Relaxed structures: MgPb3Sn2Te6

In MgPb3Sn2Te6 at 4 GPa, every Te atom was replaced by S or Se. Each began in the structure of MgPb3Sn2Te6, and the atoms and the lattice relaxed at 4 GPa within its symmetry.

MgPb3Sn2S6 (C2/m), at 4 GPa, relaxed in HSE06:
{"group": "C2/m", "cell": {"a": 17.68, "b": 4.012, "c": 8.103, "beta": 105.93}, "sites": [["Mg", "2c", 0, 0, 0.5], ["Pb", "2a", 0, 0, 0], ["Pb", "4i", 0.1677, 0.5, 0.3464], ["S", "4i", 0.0035, 0.5, 0.2748], ["S", "4i", 0.1477, 0, 0.6017], ["S", "4i", 0.1688, 0, 0.1029], ["Sn", "4i", 0.1618, 0.5, 0.8341]]}

MgPb3Sn2S6 (C2/m), at 4 GPa, relaxed in PBEsol:
{"group": "C2/m", "cell": {"a": 17.444, "b": 3.97, "c": 8.012, "beta": 104.78}, "sites": [["Mg", "2c", 0, 0, 0.5], ["Pb", "2a", 0, 0, 0], ["Pb", "4i", 0.1677, 0.5, 0.3416], ["S", "4i", 0.0016, 0.5, 0.2751], ["S", "4i", 0.1515, 0, 0.5909], ["S", "4i", 0.1693, 0, 0.0866], ["Sn", "4i", 0.163, 0.5, 0.8328]]}

MgPb3Sn2S6 (C2/m), at 4 GPa, relaxed in r2SCAN:
{"group": "C2/m", "cell": {"a": 17.695, "b": 4.014, "c": 8.112, "beta": 105.92}, "sites": [["Mg", "2c", 0, 0, 0.5], ["Pb", "2a", 0, 0, 0], ["Pb", "4i", 0.1682, 0.5, 0.3469], ["S", "4i", 0.0033, 0.5, 0.2752], ["S", "4i", 0.1479, 0, 0.6017], ["S", "4i", 0.1691, 0, 0.1018], ["Sn", "4i", 0.1619, 0.5, 0.8347]]}

MgPb3Sn2Se6 (C2/m), at 4 GPa, relaxed in HSE06:
{"group": "C2/m", "cell": {"a": 18.161, "b": 4.155, "c": 8.361, "beta": 103.98}, "sites": [["Mg", "2c", 0, 0, 0.5], ["Pb", "2a", 0, 0, 0], ["Pb", "4i", 0.1671, 0.5, 0.3367], ["Se", "4i", 0.001, 0.5, 0.2734], ["Se", "4i", 0.1537, 0, 0.5856], ["Se", "4i", 0.1686, 0, 0.0823], ["Sn", "4i", 0.1637, 0.5, 0.8306]]}

MgPb3Sn2Se6 (C2/m), at 4 GPa, relaxed in PBEsol:
{"group": "C2/m", "cell": {"a": 17.996, "b": 4.111, "c": 8.291, "beta": 103.96}, "sites": [["Mg", "2c", 0, 0, 0.5], ["Pb", "2a", 0, 0, 0], ["Pb", "4i", 0.1681, 0.5, 0.3361], ["Se", "4i", 0.0007, 0.5, 0.2737], ["Se", "4i", 0.1552, 0, 0.5852], ["Se", "4i", 0.1691, 0, 0.0805], ["Sn", "4i", 0.1638, 0.5, 0.8306]]}

MgPb3Sn2Se6 (C2/m), at 4 GPa, relaxed in r2SCAN:
{"group": "C2/m", "cell": {"a": 18.185, "b": 4.158, "c": 8.373, "beta": 104.04}, "sites": [["Mg", "2c", 0, 0, 0.5], ["Pb", "2a", 0, 0, 0], ["Pb", "4i", 0.1675, 0.5, 0.3371], ["Se", "4i", 0.0009, 0.5, 0.2736], ["Se", "4i", 0.1536, 0, 0.5861], ["Se", "4i", 0.1687, 0, 0.0826], ["Sn", "4i", 0.1637, 0.5, 0.831]]}
